CrMo2O8 (P-3m1)

CrMo2O8 was derived from WMo2O8 (P-3m1) by replacing W by Cr.

How was it computed?
We optimised the atoms and lattice with plane-wave r2SCAN+rVV10 in VASP, keeping the symmetry. For comparison we relaxed it with rev-vdW-DF2 (VASP).

Computing times, on virtual CPUs of a shared AMD EPYC server
Method | k-points | One run
r2SCAN+rVV10 (VASP) | 6×6×5 | not given
rev-vdW-DF2 (VASP) | 6×6×5 | not given
r2SCAN+SOC (VASP) | 6×6×5 | not given
N12-SX (VASP) | 4×4×3 | not given
PBEsol+DMFT (w2dynamics) | 8×8×6 | 14 min on 8 CPUs
One run is the wall time to compute the 11-atom cell from scratch, at fixed geometry with those k-points, plus any analysis of its bands, orbitals and charges, which differs between methods. DMFT's k-points and times are for primitive cells, which can have fewer atoms, and one run covers its bands and all the iterations of its loop.

r2SCAN+rVV10 tends to overstate a metal's moments. Optical values are for the mean permittivity over polarisations, from direct transitions, broadened by 0.1 eV or more, and lack excitons, local fields and phonons. They have a k-mesh of their own (8×8×8), which can leave them a few per cent off. In tests on transparent crystals, the index at 589 nm was typically 11% too high in PBEsol and 6% too high in r2SCAN. Where d or f shells are partly filled, semilocal DFT can put their empty levels several eV too low, or make an insulator a metal, and the spectrum is then far off. In tests on known crystals, the index and extinction at 193 nm were typically 0.1 off, and at times 0.6. The density of states is a broadened average over interpolated bands, and can be 20% or more from the value at the Fermi level itself. The spins were started parallel, and another order may lie lower.

What does the calculation predict?
Property | r2SCAN+rVV10 | rev-vdW-DF2
Formation energy (eV/atom) | −2.044 | −2.016
Spin moment per atom (μB) | 0.18 | 0.18
Volume per atom (Å³) | 14.13 | 14.58
Reflectance at 589 nm (%) | 12.9 | 20.9
Refractive index at 589 nm | 2.11 | 2.58
Extinction coefficient at 193 nm | 0.90 | 1.25
Density of states within 0.4 eV of E_F (states/eV per atom) | 0.30 | 0.29

It has no band gap in r2SCAN+rVV10, and the states at the Fermi level are mainly Cr d and O p. The hybrid HSE06 in the program VASP has no result, as it failed a test of convergence. Dynamical mean-field theory (PBEsol+DMFT in w2dynamics; U = 5.7 eV and J = 0.7 eV on Cr d; a static U of 8 eV on O p) describes the paramagnet at 600 K. Such results depend on U and J, and some true Mott insulators stay metals. The paramagnet is a bad metal, in which d electrons of Cr scatter too strongly to form quasiparticles, so it has no mass enhancement. It has unscreened d moments of up to 1.9 μB.

Where are the atoms?
The crystal is trigonal (P-3m1). Its primitive cell in POSCAR format:
CrMo2O8
1.0
5.5697 0 0
-2.7849 4.8235 0
0 0 5.7834
O Mo Cr
8 2 1
Direct
0.3333 0.6667 0.5861
0.6667 0.3333 0.4139
0.1589 0.8411 0.1872
0.8411 0.1589 0.8128
0.1589 0.3178 0.1872
0.8411 0.6822 0.8128
0.6822 0.8411 0.1872
0.3178 0.1589 0.8128
0.3333 0.6667 0.2894
0.6667 0.3333 0.7106
0 0 0